Li3Al2GaS6 (C2)

Li3Al2GaS6 was built from LiAlS2 (P-4m2; itself made from FeTe by substitution) by replacing 33.3% of the Al by Ga in an ordered pattern.

Our DFT code relaxed the cell in PBE+D3(BJ), with our DFT code's soft PAW datasets, plane waves to 420 eV, Gaussian smearing of 0.02 eV. That geometry also served for G0W0@PBE (VASP). A copy was also relaxed with the machine-learned potential MACE-MPA-0+D3(BJ).

Computing times, on virtual CPUs of a shared Intel Xeon (Granite Rapids) server
Method | k-points | One run
PBE+D3(BJ) (our DFT code) | 5×5×3 | 1.8 min on 1 CPU
r2SCAN+D3(BJ)-ATM (our DFT code) | 5×5×3 | 47 s on 1 CPU
HSE06 (VASP) | 3×3×2 | not given
G0W0@PBE (VASP) | 2×2×2 | not given
MACE-MPA-0+D3(BJ) | n/a | under 1 s on 1 CPU
One run is the wall time to compute the 12-atom cell from scratch, at fixed geometry with those k-points, plus any analysis of its bands, orbitals and charges, which differs between methods.

The G0W0@PBE gap is rough, as its k-mesh is coarse. The formation energy's elemental references include the S8 molecule.

The crystal is monoclinic (C2). Its primitive cell in extended XYZ format, in Å:
12
Lattice="3.9006 -3.9006 0 -3.8993 0.0013 -4.8619 3.9026 3.9026 -4.8656" pbc="T T T"
Li -3.889 0.01 -4.871
Li 0 0.003 -4.863
Li 3.894 -0.009 -4.855
Ga 1.95 -1.947 -4.863
Al 1.959 1.958 -4.863
Al 5.847 1.945 -4.867
S 3.902 1.946 -6.109
S 3.873 -1.945 -1.276
S 0.028 1.952 -6.135
S -1.949 -0.025 -3.591
S 1.947 0.029 -3.588
S 1.96 0.004 -8.483

At 0 K, PBE+D3(BJ) finds no imaginary vibration at the zone centre, though MACE-MPA-0+D3(BJ) finds it unstable, with imaginary vibration in a supercell of 48 atoms (down to 54i cm⁻¹).

Property | PBE+D3(BJ) | G0W0@PBE | MACE-MPA-0+D3(BJ)
Band gap (eV) | 1.98 | 3.48 | n/a
Formation energy (eV/atom) | −1.097 | n/a | −1.088
Volume per atom (Å³) | 18.50 | n/a | 19.10
Mean static permittivity | 8.1 | n/a | n/a

In PBE+D3(BJ) the gap is direct in this ordered cell; the valence edge is mainly S p.